TiCo2Hg (Fm-3m)

TiCo2Hg was built from TiCo2Sn (Fm-3m) by replacing Sn by Hg.

We optimised the atoms and lattice with plane-wave PBE in VASP, keeping the symmetry. For comparison we relaxed it with the machine-learned potential PET-OMat-S, r2SCAN (VASP) and PBEsol (GPAW).

Computing times, on virtual CPUs of a shared server
Method | k-points | One run
PBE (VASP) | 10×10×10 | not given
PBEsol (GPAW) | 10×10×10 | 56 s on 2 CPUs
r2SCAN (VASP) | 10×10×10 | not given
PET-OMat-S | n/a | under 1 s on 1 CPU
One run is the wall time to compute the 4-atom cell from scratch, at fixed geometry with those k-points, plus any analysis of its bands, orbitals and charges, which differs between methods.

The density of states is a broadened average over interpolated bands, and can be 20% or more from the value at the Fermi level itself. The orbitals' densities at the program's own Fermi level add up to more than the PBE density of states. Two such values in three are over 10% too low, and some by half. The properties listed below are for a state with no moment on Co. Bulk TiCo2Hg was computed without spin, since parallel spins gain little or nothing in it. At its relaxed geometry under PBE, an antiparallel start keeps its moments and ends about 10 meV per magnetic atom lower, which may be the k-mesh's error, so whether it is magnetic is left open. The Fermi velocity is from interpolated bands, which at times puts it 10 to 20% too low.

Property | PBE | PET-OMat-S | r2SCAN | PBEsol
Formation energy (eV/atom) | 0.001 | 0.012 | n/a | −0.085
Volume per atom (Å³) | 13.96 | 14.00 | 13.62 | 13.39
Bulk modulus (GPa) | 170 | 155 | n/a | n/a
Density of states at E_F (states/eV per atom) | 0.41 | n/a | 0.34 | 0.38
Shear modulus (GPa) | 46 | 41 | n/a | n/a
Debye temperature from elasticity (K) | 288 | 270 | n/a | n/a
Highest phonon at Γ (cm⁻¹) | 218 | 205 | 234 | 234
Mean Fermi velocity (10⁵ m/s) | 2.7 | n/a | 2.8 | 2.9

It has no band gap in PBE, and the states at the Fermi level are mainly Co d.

At 0 K, PBE finds no imaginary vibration at the zone centre.

The crystal is cubic (Fm-3m). Its primitive cell in POSCAR format:
TiCo2Hg
1.0
0 3.0336 3.0336
3.0336 0 3.0336
3.0336 3.0336 0
Ti Co Hg
1 2 1
Direct
0.5 0.5 0.5
0.25 0.25 0.25
0.75 0.75 0.75
0 0 0